Computed properties of Ni3PO7 (R3m)

This crystal was derived from Co3PO7 (R3m) by replacing Co by Ni.

We optimised the atoms and lattice with plane-wave PBEsol in VASP, keeping the symmetry. We then ran r2SCAN (GPAW) on the result. For comparison we relaxed it with the machine-learned potential SevenNet-0.

Computing times, on virtual CPUs of a shared Intel Xeon server
Method | k-points | One run
PBEsol (VASP) | 7×7×7 | not given
r2SCAN (GPAW) | 7×7×7 | 6.5 min on 8 CPUs
TM (VASP) | 7×7×7 | not given
RPA@r2SCAN (VASP) | n/a | not given
SevenNet-0 | n/a | under 1 s on 1 CPU
One run is the wall time to compute the 11-atom cell from scratch, at fixed geometry with those k-points, plus any analysis of its bands, orbitals and charges, which differs between methods. The RPA's time for a cell covers about twenty starts of its program, on the primitive cell and several k-meshes, which count as one run.

A machine-learned potential finds that this structure, once disturbed, distorts and gains at least 96 meV per atom. The properties listed below are for a state without spin. A further run found that under PBEsol a magnetic state lies lower, so the missing moment comes from the set-up and isn't that functional's prediction. Bulk Ni3PO7 was computed without spin, since parallel spins gain little or nothing in it. At its relaxed geometry under PBEsol, an antiparallel start keeps its moments and ends about 45 meV per magnetic atom lower, so the moment, gap and stability given are not the ground state's. The formation energy's elemental references include orthorhombic P. The density of states is a broadened average over interpolated bands, and can be 20% or more from the value at the Fermi level itself.

data_Ni3PO7
_symmetry_space_group_name_H-M 'R3m'
_symmetry_Int_Tables_number 160
_cell_length_a 7.852
_cell_length_b 7.852
_cell_length_c 6.461
_cell_angle_alpha 90
_cell_angle_beta 90
_cell_angle_gamma 120
loop_
_atom_site_label
_atom_site_fract_x
_atom_site_fract_y
_atom_site_fract_z
O1 0 0 0.8363
O2 0.2526 0.1263 0.1155
O3 0.2189 0.1095 0.5343
P1 0 0 0.582
Ni1 0.1272 0.2544 0.0022

At 0 K, SevenNet-0 finds it unstable against strain. The RPA's numerical error is about 5 meV per atom in a crystal with a clear gap and 15 in one without (40 in a magnetic metal), or at times three times that, so it doesn't resolve smaller differences. Its formation energies count from magnetic elements whose own energies can be 0.1 to 0.2 eV per atom off. In RPA@r2SCAN (VASP), at the PBEsol geometry and so with some strain energy, this crystal's formation energy from the elements is −1.112 eV/atom.

Property | Method and value
Formation energy (eV/atom) | PBEsol gives −1.139
Volume per atom (Å³) | PBEsol gives 10.45, SevenNet-0 gives 11.30
Density of states within 0.4 eV of E_F (states/eV per atom) | PBEsol gives 0.65, r2SCAN gives 0.55

It has no band gap in PBEsol, and the states at the Fermi level are mainly Ni d and O p. The hybrid HSE06 in the program VASP has no result, as it failed a test of convergence. PBEsol+DMFT in the program w2dynamics has no result, as its moments came out too far above those with which the cell was relaxed.